Relaxed structures: W3MoGeSi7

Biaxial strain was applied to W3MoGeSi7 in the (001) plane. Positive strain is tensile. Indices refer to the conventional cell of the ordered crystal (Cm). The atoms and the rest of the lattice relaxed, so that the only stress is the imposed one.

W3MoGeSi7 (Cm), relaxed in r2SCAN (VASP):
{"group": "Cm", "cell": {"a": 8.484, "b": 3.226, "c": 12.469, "beta": 106.7}, "sites": [["Ge", "2a", 0.251, 0.5, 0.4173], ["Mo", "2a", 0.002, 0.5, 0.5024], ["Si", "2a", 0.0011, 0.5, 0.1646], ["Si", "2a", 0.0016, 0, 0.6667], ["Si", "2a", 0.2487, 0.5, 0.0827], ["Si", "2a", 0.2497, 0, 0.5879], ["Si", "2a", 0.2514, 0, 0.9164], ["Si", "2a", 0.4956, 0.5, 0.3309], ["Si", "2a", 0.4988, 0, 0.8339], ["W", "2a", 0.2497, 0, 0.2468], ["W", "2a", 0.2504, 0.5, 0.7512], ["W", "2a", 0.4999, 0.5, 0.9992]]}

W3MoGeSi7 (Cm), relaxed in PBEsol (VASP):
{"group": "Cm", "cell": {"a": 8.491, "b": 3.216, "c": 12.447, "beta": 106.95}, "sites": [["Ge", "2a", 0.249, 0, 0.5825], ["Mo", "2a", 0.498, 0, 0.4976], ["Si", "2a", 0.0009, 0.5, 0.1663], ["Si", "2a", 0.0039, 0, 0.6687], ["Si", "2a", 0.2489, 0.5, 0.0836], ["Si", "2a", 0.2502, 0.5, 0.4125], ["Si", "2a", 0.251, 0, 0.9174], ["Si", "2a", 0.4988, 0.5, 0.3334], ["Si", "2a", 0.4992, 0, 0.8351], ["W", "2a", 0.0001, 0, 0.0008], ["W", "2a", 0.2496, 0, 0.249], ["W", "2a", 0.2503, 0.5, 0.7531]]}

W3MoGeSi7 (Cm), -1.2% biaxial strain in the (001) plane, relaxed in r2SCAN (VASP):
{"group": "Cm", "cell": {"a": 8.383, "b": 3.188, "c": 12.519, "beta": 106.39}, "sites": [["Ge", "2a", 0.2509, 0.5, 0.4172], ["Mo", "2a", 0.0022, 0.5, 0.5026], ["Si", "2a", 0.0006, 0.5, 0.1645], ["Si", "2a", 0.0012, 0, 0.6667], ["Si", "2a", 0.249, 0.5, 0.0826], ["Si", "2a", 0.2502, 0, 0.588], ["Si", "2a", 0.251, 0, 0.9163], ["Si", "2a", 0.496, 0.5, 0.3309], ["Si", "2a", 0.4992, 0, 0.8339], ["W", "2a", 0.2495, 0, 0.2467], ["W", "2a", 0.2504, 0.5, 0.7512], ["W", "2a", 0.4999, 0.5, 0.9992]]}

W3MoGeSi7 (Cm), -1.2% biaxial strain in the (001) plane, relaxed in PBEsol (VASP):
{"group": "Cm", "cell": {"a": 8.389, "b": 3.177, "c": 12.502, "beta": 106.61}, "sites": [["Ge", "2a", 0.2508, 0.5, 0.4174], ["Mo", "2a", 0.0022, 0.5, 0.5026], ["Si", "2a", 0.0003, 0.5, 0.1648], ["Si", "2a", 0.0009, 0, 0.6666], ["Si", "2a", 0.2492, 0.5, 0.0826], ["Si", "2a", 0.2503, 0, 0.5875], ["Si", "2a", 0.2507, 0, 0.9163], ["Si", "2a", 0.4964, 0.5, 0.3313], ["Si", "2a", 0.4994, 0, 0.8338], ["W", "2a", 0.2494, 0, 0.2469], ["W", "2a", 0.2504, 0.5, 0.7511], ["W", "2a", 0.4999, 0.5, 0.9992]]}

W3MoGeSi7 (Cm), +1.2% biaxial strain in the (001) plane, relaxed in r2SCAN (VASP):
{"group": "Cm", "cell": {"a": 8.586, "b": 3.265, "c": 12.424, "beta": 107.0}, "sites": [["Ge", "2a", 0.2514, 0.5, 0.4174], ["Mo", "2a", 0.0019, 0.5, 0.5023], ["Si", "2a", 0.0016, 0.5, 0.1647], ["Si", "2a", 0.0019, 0, 0.6667], ["Si", "2a", 0.2484, 0.5, 0.0827], ["Si", "2a", 0.2491, 0, 0.5879], ["Si", "2a", 0.2519, 0, 0.9164], ["Si", "2a", 0.4952, 0.5, 0.3309], ["Si", "2a", 0.4984, 0, 0.8339], ["W", "2a", 0.25, 0, 0.2468], ["W", "2a", 0.2504, 0.5, 0.7511], ["W", "2a", 0.4999, 0.5, 0.9992]]}

W3MoGeSi7 (Cm), +1.2% biaxial strain in the (001) plane, relaxed in PBEsol (VASP):
{"group": "Cm", "cell": {"a": 8.593, "b": 3.255, "c": 12.4, "beta": 107.27}, "sites": [["Ge", "2a", 0.2512, 0.5, 0.4176], ["Mo", "2a", 0.0019, 0.5, 0.5022], ["Si", "2a", 0.0012, 0.5, 0.1649], ["Si", "2a", 0.0015, 0, 0.6666], ["Si", "2a", 0.2487, 0.5, 0.0826], ["Si", "2a", 0.2492, 0, 0.5875], ["Si", "2a", 0.2515, 0, 0.9165], ["Si", "2a", 0.4957, 0.5, 0.3313], ["Si", "2a", 0.4988, 0, 0.8337], ["W", "2a", 0.25, 0, 0.247], ["W", "2a", 0.2504, 0.5, 0.751], ["W", "2a", 0.5, 0.5, 0.9992]]}

W3MoGeSi7 (Cm), +2.4% biaxial strain in the (001) plane, relaxed in r2SCAN (VASP):
{"group": "Cm", "cell": {"a": 8.688, "b": 3.304, "c": 12.384, "beta": 107.29}, "sites": [["Ge", "2a", 0.2516, 0.5, 0.4175], ["Mo", "2a", 0.0018, 0.5, 0.5021], ["Si", "2a", 0.0021, 0.5, 0.1647], ["Si", "2a", 0.0023, 0, 0.6667], ["Si", "2a", 0.248, 0.5, 0.0827], ["Si", "2a", 0.2485, 0, 0.5879], ["Si", "2a", 0.2524, 0, 0.9164], ["Si", "2a", 0.4946, 0.5, 0.3309], ["Si", "2a", 0.498, 0, 0.8339], ["W", "2a", 0.2503, 0, 0.2468], ["W", "2a", 0.2504, 0.5, 0.7511], ["W", "2a", 0.5, 0.5, 0.9992]]}

W3MoGeSi7 (Cm), +2.4% biaxial strain in the (001) plane, relaxed in PBEsol (VASP):
{"group": "Cm", "cell": {"a": 8.695, "b": 3.293, "c": 12.354, "beta": 107.58}, "sites": [["Ge", "2a", 0.2486, 0, 0.5823], ["Mo", "2a", 0.4982, 0, 0.4979], ["Si", "2a", 0.0016, 0.5, 0.1663], ["Si", "2a", 0.0048, 0, 0.6687], ["Si", "2a", 0.2481, 0.5, 0.0835], ["Si", "2a", 0.2513, 0.5, 0.4125], ["Si", "2a", 0.2515, 0, 0.9173], ["Si", "2a", 0.4981, 0.5, 0.3335], ["Si", "2a", 0.4983, 0, 0.835], ["W", "2a", 0, 0, 0.0008], ["W", "2a", 0.2497, 0, 0.249], ["W", "2a", 0.2497, 0.5, 0.753]]}

W3MoGeSi7 (Cm), +2.4% biaxial strain in the (001) plane, other dimensions held, relaxed in r2SCAN (VASP):
{"group": "Cm", "cell": {"a": 8.688, "b": 3.304, "c": 12.494, "beta": 107.09}, "sites": [["Ge", "2a", 0.2484, 0, 0.5827], ["Mo", "2a", 0.4981, 0, 0.4977], ["Si", "2a", 0.0021, 0.5, 0.166], ["Si", "2a", 0.0056, 0, 0.6691], ["Si", "2a", 0.2475, 0.5, 0.0837], ["Si", "2a", 0.2515, 0.5, 0.4118], ["Si", "2a", 0.2521, 0, 0.9172], ["Si", "2a", 0.4976, 0.5, 0.3334], ["Si", "2a", 0.4978, 0, 0.8355], ["W", "2a", 0, 0, 0.0008], ["W", "2a", 0.2496, 0, 0.2488], ["W", "2a", 0.2498, 0.5, 0.7533]]}

W3MoGeSi7 (Cm), +2.4% biaxial strain in the (001) plane, other dimensions held, relaxed in PBEsol (VASP):
{"group": "Cm", "cell": {"a": 8.695, "b": 3.293, "c": 12.473, "beta": 107.33}, "sites": [["Ge", "2a", 0.2486, 0, 0.5825], ["Mo", "2a", 0.4981, 0, 0.4978], ["Si", "2a", 0.0017, 0.5, 0.1662], ["Si", "2a", 0.005, 0, 0.6688], ["Si", "2a", 0.248, 0.5, 0.0836], ["Si", "2a", 0.2513, 0.5, 0.4123], ["Si", "2a", 0.2517, 0, 0.9172], ["Si", "2a", 0.498, 0.5, 0.3335], ["Si", "2a", 0.4982, 0, 0.8352], ["W", "2a", 0, 0, 0.0008], ["W", "2a", 0.2496, 0, 0.2489], ["W", "2a", 0.2499, 0.5, 0.7532]]}
